Relaxed structures: Ca2MgPd2

Films of Ca2MgPd2 were cut with (010) or (100) faces. Each has the bulk's composition, and bare surfaces. The in-plane lattice was held at the bulk's, and all atoms relaxed.

Ca2MgPd2 (Immm), relaxed in r2SCAN (VASP):
{"group": "Immm", "cell": {"a": 4.314, "b": 5.903, "c": 8.914}, "sites": [["Ca", "4i", 0, 0, 0.3004], ["Mg", "2b", 0, 0.5, 0.5], ["Pd", "4g", 0, 0.2648, 0]]}

The (010) surface of Ca2MgPd2 (Immm), 11.7 Å film, relaxed in r2SCAN (VASP):
20
Lattice="4.3133 0 0 0 8.9135 0 0 0 24.479" pbc="T T F"
Pd 0 0 6.775
Ca 2.157 1.757 7.734
Ca 2.157 7.156 7.734
Mg 0 4.457 7.826
Pd 2.157 4.457 9.315
Pd 0 0 9.366
Ca 0 2.678 10.73
Ca 0 6.235 10.73
Mg 2.157 0 10.822
Pd 2.157 4.457 12.12
Pd 0 0 12.359
Ca 2.157 1.778 13.749
Mg 0 4.457 13.657
Ca 2.157 7.135 13.749
Pd 2.157 4.457 15.113
Pd 0 0 15.164
Mg 2.157 0 16.653
Ca 0 2.7 16.745
Ca 0 6.214 16.745
Pd 2.157 4.457 17.704

The (010) surface of Ca2MgPd2 (Immm), 11.7 Å film, relaxed in PBEsol (Quantum ESPRESSO):
20
Lattice="4.3044 0 0 0 8.7762 0 0 0 24.479" pbc="T T F"
Pd 0 0 6.828
Ca 2.152 1.724 7.8
Ca 2.152 7.052 7.8
Mg 0 4.388 7.853
Pd 0 0 9.401
Pd 2.152 4.388 9.356
Ca 0 2.637 10.749
Ca 0 6.139 10.749
Mg 2.152 0 10.844
Pd 2.152 4.388 12.117
Pd 0 0 12.362
Mg 0 4.388 13.635
Ca 2.152 1.751 13.73
Ca 2.152 7.025 13.73
Pd 0 0 15.123
Pd 2.152 4.388 15.078
Mg 2.152 0 16.626
Ca 0 2.664 16.679
Ca 0 6.112 16.679
Pd 2.152 4.388 17.651

The (100) surface of Ca2MgPd2 (Immm), 10.8 Å film, relaxed in r2SCAN (VASP):
25
Lattice="8.9135 0 0 0 5.9043 0 0 0 21.6166" pbc="T T F"
Mg 0 0 6.512
Ca 1.98 2.952 6.501
Ca 6.933 2.952 6.501
Pd 4.457 1.37 6.693
Pd 4.457 4.534 6.693
Pd 0 1.589 8.568
Pd 0 4.316 8.568
Ca 2.681 0 8.655
Ca 6.233 0 8.655
Mg 4.457 2.952 8.716
Mg 0 0 10.808
Pd 4.457 1.369 10.808
Ca 1.756 2.952 10.808
Ca 7.158 2.952 10.808
Pd 4.457 4.535 10.808
Mg 4.457 2.952 12.901
Ca 2.681 0 12.962
Ca 6.233 0 12.962
Pd 0 1.589 13.049
Pd 0 4.316 13.049
Pd 4.457 1.37 14.923
Pd 4.457 4.534 14.923
Mg 0 0 15.104
Ca 1.98 2.952 15.116
Ca 6.933 2.952 15.116

The (100) surface of Ca2MgPd2 (Immm), 10.8 Å film, relaxed in PBEsol (Quantum ESPRESSO):
25
Lattice="8.7762 0 0 0 5.833 0 0 0 21.6166" pbc="T T F"
Mg 0 0 6.488
Ca 1.945 2.916 6.525
Ca 6.831 2.916 6.525
Pd 4.388 1.357 6.698
Pd 4.388 4.476 6.698
Pd 0 1.564 8.573
Pd 0 4.269 8.573
Ca 2.635 0 8.658
Ca 6.141 0 8.658
Mg 4.388 2.916 8.727
Mg 0 0 10.808
Pd 4.388 1.348 10.808
Ca 1.729 2.916 10.808
Ca 7.047 2.916 10.808
Pd 4.388 4.485 10.808
Mg 4.388 2.916 12.89
Ca 2.635 0 12.959
Ca 6.141 0 12.959
Pd 0 1.564 13.044
Pd 0 4.269 13.044
Pd 4.388 1.357 14.919
Pd 4.388 4.476 14.919
Mg 0 0 15.128
Ca 1.945 2.916 15.092
Ca 6.831 2.916 15.092
